Relaxed structures: InGaZnO4

In InGaZnO4, one In atom in 4 was replaced by Mg or Hg. All runs used one cell of 28 atoms, in which the atoms and the lattice relaxed.

Mg substituting for In in InGaZnO4 (R3m), 1 in 4, spin-polarized, relaxed in r2SCAN:
{"group": "R3m", "cell": {"a": 6.564, "c": 25.758}, "sites": [["Ga", "3a", 0, 0, 0.5682], ["Ga", "9b", 0.0001, 0.5001, 0.5666], ["In", "9b", 0.0002, 0.5001, 0.7844], ["Mg", "3a", 0, 0, 0.7845], ["O", "3a", 0, 0, 0.0754], ["O", "3a", 0, 0, 0.4933], ["O", "3a", 0, 0, 0.6455], ["O", "3a", 0, 0, 0.9053], ["O", "9b", 0.0047, 0.5024, 0.4923], ["O", "9b", 0.1667, 0.3335, 0.2369], ["O", "9b", 0.1677, 0.3354, 0.9786], ["O", "9b", 0.1691, 0.3383, 0.4104], ["Zn", "3a", 0, 0, 0.9995], ["Zn", "9b", 0.0001, 0.5, 0.0021]]}

Mg substituting for In in InGaZnO4 (R3m), 1 in 4, spin-polarized, relaxed in PBEsol:
{"group": "R3m", "cell": {"a": 6.586, "c": 25.653}, "sites": [["Ga", "3a", 0, 0, 0.4316], ["Ga", "9b", 0.0002, 0.5001, 0.4333], ["In", "9b", 0.1667, 0.3335, 0.5492], ["Mg", "3a", 0, 0, 0.2157], ["O", "3a", 0, 0, 0.0944], ["O", "3a", 0, 0, 0.3541], ["O", "3a", 0, 0, 0.5068], ["O", "3a", 0, 0, 0.9248], ["O", "9b", 0.0003, 0.5001, 0.0959], ["O", "9b", 0.0019, 0.501, 0.3545], ["O", "9b", 0.005, 0.5025, 0.923], ["O", "9b", 0.169, 0.3381, 0.8412], ["Zn", "3a", 0, 0, 0.001], ["Zn", "9b", 0.1668, 0.3336, 0.3315]]}

Hg substituting for In in InGaZnO4 (R3m), 1 in 4, spin-polarized, relaxed in r2SCAN:
{"group": "R3m", "cell": {"a": 6.65, "c": 25.826}, "sites": [["Ga", "3a", 0, 0, 0.5689], ["Ga", "9b", 0.0003, 0.5002, 0.5689], ["Hg", "3a", 0, 0, 0.7837], ["In", "9b", 0.0002, 0.5001, 0.7848], ["O", "3a", 0, 0, 0.0766], ["O", "3a", 0, 0, 0.4938], ["O", "3a", 0, 0, 0.6458], ["O", "3a", 0, 0, 0.9018], ["O", "9b", 0.0018, 0.5009, 0.6449], ["O", "9b", 0.0173, 0.5087, 0.0754], ["O", "9b", 0.1671, 0.3342, 0.2374], ["O", "9b", 0.1738, 0.3476, 0.8271], ["Zn", "3a", 0, 0, 0.0007], ["Zn", "9b", 0.0007, 0.5003, 0.9994]]}

Hg substituting for In in InGaZnO4 (R3m), 1 in 4, spin-polarized, relaxed in PBEsol:
{"group": "R3m", "cell": {"a": 6.657, "c": 25.797}, "sites": [["Ga", "3a", 0, 0, 0.5689], ["Ga", "9b", 0.0004, 0.5002, 0.5689], ["Hg", "3a", 0, 0, 0.7836], ["In", "9b", 0.0001, 0.5001, 0.7846], ["O", "3a", 0, 0, 0.0764], ["O", "3a", 0, 0, 0.4937], ["O", "3a", 0, 0, 0.646], ["O", "3a", 0, 0, 0.9021], ["O", "9b", 0.0016, 0.5008, 0.6452], ["O", "9b", 0.0159, 0.5079, 0.0754], ["O", "9b", 0.167, 0.334, 0.2376], ["O", "9b", 0.1733, 0.3467, 0.8269], ["Zn", "3a", 0, 0, 0.0006], ["Zn", "9b", 0.0005, 0.5003, 0.9994]]}
